Relaxed structures: Ir3Ni2

Superlattices of Ir3Ni2 and Ir3Au2 were built with (11-20) interfaces. Each has n planes of Ni and then n of Au, and n was varied. Indices refer to the conventional cell of the ordered crystal (R-3m). On the cubic axes of the simpler crystal in which Ni and Ir aren't told apart, (11-20) is of the type {110}. Each stands free: its atoms and lattice relaxed, so the two kinds of layer share one in-plane lattice. The two pure crystals are given unstrained, in the same structure.

Ir3NiAu (P2/m), 1 + 1 superlattice, spin-polarized, relaxed in PBEsol (VASP):
{"group": "P2/m", "cell": {"a": 4.671, "b": 2.724, "c": 11.097, "beta": 97.68}, "sites": [["Au", "2m", 0.3976, 0, 0.2014], ["Ir", "1a", 0, 0, 0], ["Ir", "1e", 0.5, 0.5, 0], ["Ir", "2m", 0.1927, 0, 0.6012], ["Ir", "2n", 0.297, 0.5, 0.4049], ["Ni", "2n", 0.1022, 0.5, 0.8022]]}

Ir3NiAu (P2/c), 2 + 2 superlattice, spin-polarized, relaxed in PBEsol (VASP):
{"group": "P2/c", "cell": {"a": 11.092, "b": 5.428, "c": 4.688, "beta": 98.03}, "sites": [["Au", "4g", 0.2, 0.3629, 0.6531], ["Ir", "2e", 0, 0.1125, 0.75], ["Ir", "2e", 0, 0.3675, 0.25], ["Ir", "4g", 0.4003, 0.1201, 0.5467], ["Ir", "4g", 0.4031, 0.3719, 0.0538], ["Ni", "4g", 0.1994, 0.1211, 0.1497]]}
